Relaxed structures: HfZrO4

In HfZrO4, every Zr atom was replaced by Ti, Ge or Sn. Each began in the structure of HfZrO4, and the atoms and the lattice relaxed within its symmetry.

HfTiO4 (R-3m), unstable to distortion according to a learned potential, relaxed in LAK (VASP):
{"group": "R-3m", "cell": {"a": 3.523, "c": 17.032}, "sites": [["Hf", "3b", 0, 0, 0.5], ["O", "6c", 0, 0, 0.1223], ["O", "6c", 0, 0, 0.3715], ["Ti", "3a", 0, 0, 0]]}

HfGeO4 (R-3m), unstable to distortion according to a learned potential, relaxed in r2SCAN (VASP):
{"group": "R-3m", "cell": {"a": 3.431, "c": 17.401}, "sites": [["Ge", "3a", 0, 0, 0], ["Hf", "3b", 0, 0, 0.5], ["O", "6c", 0, 0, 0.1206], ["O", "6c", 0, 0, 0.3714]]}

HfGeO4 (R-3m), unstable to distortion according to a learned potential, relaxed in PBEsol (GPAW):
{"group": "R-3m", "cell": {"a": 3.434, "c": 17.516}, "sites": [["Ge", "3a", 0, 0, 0], ["Hf", "3b", 0, 0, 0.5], ["O", "6c", 0, 0, 0.1203], ["O", "6c", 0, 0, 0.3715]]}

HfGeO4 (R-3m), unstable to distortion according to a learned potential, relaxed in LAK (VASP):
{"group": "R-3m", "cell": {"a": 3.452, "c": 17.516}, "sites": [["Ge", "3a", 0, 0, 0], ["Hf", "3b", 0, 0, 0.5], ["O", "6c", 0, 0, 0.1206], ["O", "6c", 0, 0, 0.3713]]}

HfGeO4 (R-3m), held on the lattice of HfZrO4, relaxed in r2SCAN (VASP):
{"group": "R-3m", "cell": {"a": 3.58, "c": 17.535}, "sites": [["Ge", "3a", 0, 0, 0], ["Hf", "3b", 0, 0, 0.5], ["O", "6c", 0, 0, 0.1217], ["O", "6c", 0, 0, 0.3716]]}

HfGeO4 (R-3m), held on the lattice of HfZrO4, relaxed in PBEsol (GPAW):
{"group": "R-3m", "cell": {"a": 3.571, "c": 17.496}, "sites": [["Ge", "3a", 0, 0, 0], ["Hf", "3b", 0, 0, 0.5], ["O", "6c", 0, 0, 0.1214], ["O", "6c", 0, 0, 0.3713]]}

HfGeO4 (R-3m), held on the lattice of HfZrO4, relaxed in LAK (VASP):
{"group": "R-3m", "cell": {"a": 3.609, "c": 17.673}, "sites": [["Ge", "3a", 0, 0, 0], ["Hf", "3b", 0, 0, 0.5], ["O", "6c", 0, 0, 0.1217], ["O", "6c", 0, 0, 0.3717]]}
